Relaxed structures: YBiO2S

In YBiO2S, every Bi atom was replaced by P, As or Sb. Each began in the structure of YBiO2S, and the atoms and the lattice relaxed within its symmetry.

YBiO2S (P3m1), relaxed in LDA (GPAW):
{"group": "P3m1", "cell": {"a": 3.797, "c": 6.648}, "sites": [["Bi", "1c", "2/3", "1/3", 0.4413], ["O", "1b", "1/3", "2/3", 0.3364], ["O", "1c", "2/3", "1/3", 0.0863], ["S", "1a", 0, 0, 0.7316], ["Y", "1b", "1/3", "2/3", 0.001]]}

YBiO2S (P3m1), relaxed in r2SCAN+rVV10 (VASP):
{"group": "P3m1", "cell": {"a": 3.853, "c": 6.723}, "sites": [["Bi", "1c", "2/3", "1/3", 0.4388], ["O", "1b", "1/3", "2/3", 0.3376], ["O", "1c", "2/3", "1/3", 0.0888], ["S", "1a", 0, 0, 0.7315], ["Y", "1b", "1/3", "2/3", 0.9998]]}

YPO2S (P3m1), unstable to distortion according to a learned potential, relaxed in PBEsol (Quantum ESPRESSO):
{"group": "P3m1", "cell": {"a": 3.718, "c": 6.241}, "sites": [["O", "1b", "1/3", "2/3", 0.3512], ["O", "1c", "2/3", "1/3", 0.1339], ["P", "1c", "2/3", "1/3", 0.3958], ["S", "1a", 0, 0, 0.732], ["Y", "1b", "1/3", "2/3", 0.9836]]}

YPO2S (P3m1), unstable to distortion according to a learned potential, relaxed in r2SCAN (VASP):
{"group": "P3m1", "cell": {"a": 3.776, "c": 6.524}, "sites": [["O", "1b", "1/3", "2/3", 0.3447], ["O", "1c", "2/3", "1/3", 0.1367], ["P", "1c", "2/3", "1/3", 0.379], ["S", "1a", 0, 0, 0.754], ["Y", "1b", "1/3", "2/3", 0.9822]]}

YPO2S (P3m1), unstable to distortion according to a learned potential, relaxed in LDA (GPAW):
{"group": "P3m1", "cell": {"a": 3.672, "c": 6.146}, "sites": [["O", "1b", "1/3", "2/3", 0.3521], ["O", "1c", "2/3", "1/3", 0.1316], ["P", "1c", "2/3", "1/3", 0.4018], ["S", "1a", 0, 0, 0.7253], ["Y", "1b", "1/3", "2/3", 0.9857]]}

YPO2S (P3m1), unstable to distortion according to a learned potential, relaxed in r2SCAN+rVV10 (VASP):
{"group": "P3m1", "cell": {"a": 3.759, "c": 6.422}, "sites": [["O", "1b", "1/3", "2/3", 0.3472], ["O", "1c", "2/3", "1/3", 0.1363], ["P", "1c", "2/3", "1/3", 0.384], ["S", "1a", 0, 0, 0.747], ["Y", "1b", "1/3", "2/3", 0.982]]}

YAsO2S (P3m1), unstable to distortion according to a learned potential, relaxed in PBEsol (Quantum ESPRESSO):
{"group": "P3m1", "cell": {"a": 3.706, "c": 6.318}, "sites": [["As", "1c", "2/3", "1/3", 0.4245], ["O", "1b", "1/3", "2/3", 0.3512], ["O", "1c", "2/3", "1/3", 0.1115], ["S", "1a", 0, 0, 0.7162], ["Y", "1b", "1/3", "2/3", 0.9931]]}

YAsO2S (P3m1), unstable to distortion according to a learned potential, relaxed in r2SCAN (VASP):
{"group": "P3m1", "cell": {"a": 3.764, "c": 6.42}, "sites": [["As", "1c", "2/3", "1/3", 0.4086], ["O", "1b", "1/3", "2/3", 0.3483], ["O", "1c", "2/3", "1/3", 0.1199], ["S", "1a", 0, 0, 0.7322], ["Y", "1b", "1/3", "2/3", 0.9876]]}

YAsO2S (P3m1), unstable to distortion according to a learned potential, relaxed in LDA (GPAW):
{"group": "P3m1", "cell": {"a": 3.664, "c": 6.273}, "sites": [["As", "1c", "2/3", "1/3", 0.4284], ["O", "1b", "1/3", "2/3", 0.3509], ["O", "1c", "2/3", "1/3", 0.1087], ["S", "1a", 0, 0, 0.7133], ["Y", "1b", "1/3", "2/3", 0.9951]]}

YAsO2S (P3m1), unstable to distortion according to a learned potential, relaxed in r2SCAN+rVV10 (VASP):
{"group": "P3m1", "cell": {"a": 3.748, "c": 6.384}, "sites": [["As", "1c", "2/3", "1/3", 0.4118], ["O", "1b", "1/3", "2/3", 0.3492], ["O", "1c", "2/3", "1/3", 0.1188], ["S", "1a", 0, 0, 0.7284], ["Y", "1b", "1/3", "2/3", 0.9883]]}

YSbO2S (P3m1), relaxed in PBEsol (Quantum ESPRESSO):
{"group": "P3m1", "cell": {"a": 3.792, "c": 6.602}, "sites": [["O", "1b", "1/3", "2/3", 0.3411], ["O", "1c", "2/3", "1/3", 0.0966], ["S", "1a", 0, 0, 0.7289], ["Sb", "1c", "2/3", "1/3", 0.4333], ["Y", "1b", "1/3", "2/3", 0.9966]]}

YSbO2S (P3m1), relaxed in r2SCAN (VASP):
{"group": "P3m1", "cell": {"a": 3.825, "c": 6.651}, "sites": [["O", "1b", "1/3", "2/3", 0.3403], ["O", "1c", "2/3", "1/3", 0.1042], ["S", "1a", 0, 0, 0.7359], ["Sb", "1c", "2/3", "1/3", 0.4234], ["Y", "1b", "1/3", "2/3", 0.9926]]}

YSbO2S (P3m1), relaxed in LDA (GPAW):
{"group": "P3m1", "cell": {"a": 3.752, "c": 6.54}, "sites": [["O", "1b", "1/3", "2/3", 0.3408], ["O", "1c", "2/3", "1/3", 0.0983], ["S", "1a", 0, 0, 0.7296], ["Sb", "1c", "2/3", "1/3", 0.4315], ["Y", "1b", "1/3", "2/3", 0.9963]]}

YSbO2S (P3m1), relaxed in r2SCAN+rVV10 (VASP):
{"group": "P3m1", "cell": {"a": 3.811, "c": 6.634}, "sites": [["O", "1b", "1/3", "2/3", 0.3408], ["O", "1c", "2/3", "1/3", 0.1034], ["S", "1a", 0, 0, 0.7344], ["Sb", "1c", "2/3", "1/3", 0.425], ["Y", "1b", "1/3", "2/3", 0.9929]]}
